Triclinic C11H20P2O3 from first principles

C11H20P2O3 was modelled from C11H20N2O3 (P1) by replacing N by P.

The geometry is from rVV10 (our DFT code, 420 eV cutoff). Single-point runs followed with the hybrid HSE06+D3(BJ) (VASP).

Computing times, on virtual CPUs of a shared Intel Xeon server
Method | k-points | One run
rVV10 (our DFT code) | 4×3×3 | 85 s on 1 CPU
MS1 (VASP) | 4×3×3 | not given
r2SCAN+D3(BJ) (our DFT code) | 4×3×3 | 80 s on 1 CPU
DD-r2SCANH (VASP) | 2×2×2 | not given
HSE06+D3(BJ) (VASP) | 3×3×3 | not given
One run is the wall time to compute the 36-atom cell from scratch, at fixed geometry with those k-points, plus any analysis of its bands, orbitals and charges, which differs between methods. One run of DD-r2SCANH (VASP) leaves out the run for its permittivity. Semilocal runs correct the energies, forces and stresses of HSE06+D3(BJ) (VASP) for a coarse k-mesh, and a single run's time leaves them out.

An atom moved by 1.3 Å as the cell relaxed, so its bonds may not be those that it was built with. The formation energy's elemental references include diamond-cubic C and orthorhombic P. The HSE06+D3(BJ) k-mesh is coarse, which can put its gap about 0.05 eV off.

The crystal is triclinic (P1). Its primitive cell in extended XYZ format, in Å:
36
Lattice="5.9101 -0.1 -0.0823 -2.0992 7.6075 -0.1826 -1.2313 -0.6534 7.6827" pbc="T T T"
H 1.115 5.79 3.679
H -1.853 5.554 3.736
H 0.114 3.55 5.646
H 2.968 0.418 2.443
H 2.161 0.241 3.986
H -1.4 4.487 7.377
H -2.41 5.248 6.132
H -0.394 6.697 5.511
H 3.533 -0.67 7.327
H 1.379 5.238 6.646
H 1.925 6.367 0.53
H 1.664 -0.026 0.785
H -0.155 0.031 6.945
H 2.585 1.276 -0.02
H 0.127 1.991 2.734
H 0.025 2.938 1.219
H 4.876 1.452 1.374
H 3.085 3.216 0.689
H 4.157 4.612 0.815
H 2.679 4.541 1.808
C 4.3 3.23 2.507
C -0.874 3.946 5.359
C 4.072 2.644 5.287
C 3.082 0.624 3.519
C 4.297 -0.147 4.024
C -1.373 4.986 6.394
C -0.551 6.282 6.52
C 0.818 6.029 7.164
C 0.747 -0.277 7.489
C -0.555 2.393 1.978
C 3.503 3.946 1.396
P 3.071 2.476 3.723
P -0.751 4.668 3.627
O 3.878 1.966 6.288
O -0.525 0.435 4.372
O 2.02 6.123 3.973

Band gap (eV): rVV10 gives 3.08, HSE06+D3(BJ) gives 4.48
Formation energy (eV/atom): rVV10 gives −0.295
Volume per atom (Å³): rVV10 gives 9.51

In rVV10 the gap is nearly direct; the valence edge is mainly P p and O p; the conduction edge is mainly C p and O p. The hybrid DD-r2SCANH in the program VASP disagrees on the band gap, giving 6.41 eV. The machine-learned potential SevenNet-0+D3(BJ) has no result, as its relaxation didn't settle in 90 steps.

At 0 K, r2SCAN+D3(BJ) in our DFT code finds no imaginary vibration at the zone centre.